Crystal record: Ga4AlP2N2Sb (Imm2)

Ga4AlP2N2Sb was built from Ga4AlP4Sb (Imm2; itself made from GaP by substitution) by replacing 50% of the P by N in an ordered pattern.

How was it computed?
Structure relaxed by r2SCAN in our DFT code. Relaxed separately: the hybrid HSE06 (our DFT code) and PBEsol (our DFT code).

Computing times, on virtual CPUs of a shared AMD EPYC server
Method | k-points | One run
r2SCAN (our DFT code) | 8×8×8 | 2.2 min on 1 CPU
PBEsol (our DFT code) | 8×8×8 | 1.7 min on 1 CPU
r2SCAN+SOC (our DFT code) | 8×8×8 | 3.8 min on 2 CPUs
r2SCAN-L (VASP) | 8×8×8 | not given
HSE06 (our DFT code) | 8×8×8 | 78 s on 12 CPUs
One run is the wall time to compute the 10-atom cell from scratch, at fixed geometry with those k-points, plus any analysis of its bands, orbitals and charges, which differs between methods.

The formation energy's elemental references include orthorhombic P. HSE06 tends to make a metal's bands too wide and its moments too large, so a GGA is often nearer to measurement. The density of states is a broadened average over interpolated bands, and can be 20% or more from the value at the Fermi level itself.

Where are the atoms?
The crystal is orthorhombic (Imm2). Its primitive cell in JSON:
{"lattice_angstrom": [[0.0, -3.6283, 0.0], [0.0, 0.0, 5.2574], [-9.0941, 1.8142, 2.6287]], "species": ["Al", "N", "N", "P", "P", "Ga", "Ga", "Ga", "Ga", "Sb"], "fractional": [[0.0, 0.1076, 0.0], [0.9027, 0.3448, 0.8055], [0.0973, 0.1502, 0.1945], [0.2968, 0.9462, 0.5936], [0.7032, 0.5398, 0.4064], [0.3908, 0.549, 0.7816], [0.8168, 0.1986, 0.6337], [0.1832, 0.8323, 0.3663], [0.6092, 0.3306, 0.2184], [0.5, 0.7509, 0.0]]}

What does the calculation predict?
Method | Formation energy (eV/atom) | Volume per atom (Å³) | Density of states within 0.4 eV of E_F (states/eV per atom)
r2SCAN | −0.333 | 17.35 | 0.09
HSE06 | −0.287 | 17.33 | 0.08
PBEsol | −0.268 | 17.21 | 0.09

It has no band gap in r2SCAN. It has none in HSE06 either.

What is known of its stability?
At 0 K, r2SCAN finds no imaginary vibration at the zone centre.